Relaxed structures: LiHfPtAl

In LiHfPtAl, one Al atom in 8 was replaced by Zn, Ge or Cd. All runs used one cell of 32 atoms, in which the atoms and the lattice relaxed.

LiHfPtAl (F-43m), relaxed in PBEsol (our DFT code):
{"group": "F-43m", "cell": {"a": 6.263}, "sites": [["Al", "4c", 0.25, 0.25, 0.25], ["Hf", "4d", 0.25, 0.25, 0.75], ["Li", "4a", 0, 0, 0], ["Pt", "4b", 0, 0, 0.5]]}

Zn substituting for Al in LiHfPtAl (F-43m), 1 in 8, spin-polarized, relaxed in PBEsol (our DFT code):
{"group": "F-43m", "cell": {"a": 12.525}, "sites": [["Al", "4b", 0, 0, 0.5], ["Al", "24g", 0.0002, 0.25, 0.25], ["Hf", "4c", 0.25, 0.25, 0.25], ["Hf", "4d", 0.25, 0.25, 0.75], ["Hf", "24f", 0, 0, 0.2488], ["Li", "16e", 0.1235, 0.1235, 0.1235], ["Li", "16e", 0.1248, 0.1248, 0.6248], ["Pt", "16e", 0.1247, 0.1247, 0.3753], ["Pt", "16e", 0.1266, 0.1266, 0.8734], ["Zn", "4a", 0, 0, 0]]}

Zn substituting for Al in LiHfPtAl (F-43m), 1 in 8, spin-polarized, relaxed in r2SCAN (VASP):
{"group": "F-43m", "cell": {"a": 12.562}, "sites": [["Al", "4b", 0, 0, 0.5], ["Al", "24g", 0.0002, 0.25, 0.25], ["Hf", "4c", 0.25, 0.25, 0.25], ["Hf", "4d", 0.25, 0.25, 0.75], ["Hf", "24f", 0, 0, 0.2489], ["Li", "16e", 0.1236, 0.1236, 0.1236], ["Li", "16e", 0.125, 0.125, 0.625], ["Pt", "16e", 0.1248, 0.1248, 0.3752], ["Pt", "16e", 0.1268, 0.1268, 0.8732], ["Zn", "4a", 0, 0, 0]]}

Ge substituting for Al in LiHfPtAl (F-43m), 1 in 8, relaxed in PBEsol (our DFT code):
{"group": "F-43m", "cell": {"a": 12.539}, "sites": [["Al", "4b", 0, 0, 0.5], ["Al", "24g", 0.0009, 0.25, 0.25], ["Ge", "4a", 0, 0, 0], ["Hf", "4c", 0.25, 0.25, 0.25], ["Hf", "4d", 0.25, 0.25, 0.75], ["Hf", "24f", 0, 0, 0.25], ["Li", "16e", 0.1247, 0.1247, 0.6247], ["Li", "16e", 0.1249, 0.1249, 0.1249], ["Pt", "16e", 0.1247, 0.1247, 0.3753], ["Pt", "16e", 0.1266, 0.1266, 0.8734]]}

Ge substituting for Al in LiHfPtAl (F-43m), 1 in 8, relaxed in r2SCAN (VASP):
{"group": "F-43m", "cell": {"a": 12.572}, "sites": [["Al", "4b", 0, 0, 0.5], ["Al", "24g", 0.001, 0.25, 0.25], ["Ge", "4a", 0, 0, 0], ["Hf", "4c", 0.25, 0.25, 0.25], ["Hf", "4d", 0.25, 0.25, 0.75], ["Hf", "24f", 0, 0, 0.2502], ["Li", "16e", 0.1248, 0.1248, 0.1248], ["Li", "16e", 0.1249, 0.1249, 0.6249], ["Pt", "16e", 0.1247, 0.1247, 0.3753], ["Pt", "16e", 0.1269, 0.1269, 0.8731]]}

Cd substituting for Al in LiHfPtAl (F-43m), 1 in 8, spin-polarized, relaxed in PBEsol (our DFT code):
{"group": "F-43m", "cell": {"a": 12.57}, "sites": [["Al", "4b", 0, 0, 0.5], ["Al", "24g", 0.0002, 0.25, 0.75], ["Cd", "4a", 0, 0, 0], ["Hf", "4c", 0.25, 0.25, 0.25], ["Hf", "4d", 0.25, 0.25, 0.75], ["Hf", "24f", 0, 0, 0.25], ["Li", "16e", 0.1254, 0.1254, 0.1254], ["Li", "16e", 0.1254, 0.1254, 0.6254], ["Pt", "16e", 0.1249, 0.1249, 0.3751], ["Pt", "16e", 0.1286, 0.1286, 0.8714]]}

Cd substituting for Al in LiHfPtAl (F-43m), 1 in 8, spin-polarized, relaxed in r2SCAN (VASP):
{"group": "F-43m", "cell": {"a": 12.607}, "sites": [["Al", "4b", 0, 0, 0.5], ["Al", "24g", 0.0003, 0.25, 0.75], ["Cd", "4a", 0, 0, 0], ["Hf", "4c", 0.25, 0.25, 0.25], ["Hf", "4d", 0.25, 0.25, 0.75], ["Hf", "24f", 0, 0, 0.2502], ["Li", "16e", 0.1253, 0.1253, 0.6253], ["Li", "16e", 0.1256, 0.1256, 0.1256], ["Pt", "16e", 0.1249, 0.1249, 0.3751], ["Pt", "16e", 0.1288, 0.1288, 0.8712]]}
